Crystal record: CsNaMgPb (Ama2)

This crystal was built from CsKMgPb (P21/m) by relaxing it anew from a structure of space group Ama2, then replacing K by Na.

Structure relaxed by r2SCAN in the program VASP. Also run on that structure: SCAN+rVV10 (VASP). Relaxed separately: PBEsol (VASP) and the machine-learned potential PET-MAD-S 1.6.

Computing times, on virtual CPUs of a shared AMD EPYC server
Method | k-points | One run
r2SCAN (VASP) | 6×5×5 | 4.5 min on 2 CPUs
PBEsol (VASP) | 6×5×5 | 4.5 min on 1 CPU
SCAN+rVV10 (VASP) | 6×5×5 | 7 min on 1 CPU
HSE06 (VASP) | 3×3×3 | 2.2 min on 12 CPUs
HSE12s (VASP) | 3×3×3 | 3.7 min on 12 CPUs
PET-MAD-S 1.6 | n/a | under 1 s on 1 CPU
One run is the wall time to compute the 8-atom cell from scratch, at fixed geometry with those k-points, plus any analysis of its bands, orbitals and charges, which differs between methods.

A machine-learned potential finds that this structure, once disturbed, distorts and gains at least 17 meV per atom. SCAN+rVV10 is the meta-GGA SCAN with nonlocal correlation for dispersion forces. The density of states is a broadened average over interpolated bands, and can be 20% or more from the value at the Fermi level itself.

{"space_group": "Ama2 (No. 40)", "abc_angstrom": [6.716, 9.075, 10.989], "angles": [90, 90, 90], "sites": [["Mg", "4a", 0, 0, 0.3318], ["Na", "4b", 0.25, 0.3552, 0.1409], ["Cs", "4b", 0.25, 0.3645, 0.4992], ["Pb", "4b", 0.25, 0.2493, 0.8435]]}

Formation energy (eV/atom): r2SCAN gives −0.145, PBEsol gives −0.063, PET-MAD-S 1.6 gives −0.132
Volume per atom (Å³): r2SCAN gives 41.86, PBEsol gives 39.74, PET-MAD-S 1.6 gives 42.58
Density of states at E_F (states/eV per atom): r2SCAN gives 0.29, PBEsol gives 0.38, SCAN+rVV10 gives 0.39

It has no band gap in r2SCAN, and the states at the Fermi level are mainly Pb p.

At 0 K, PET-MAD-S 1.6 finds it unstable against strain.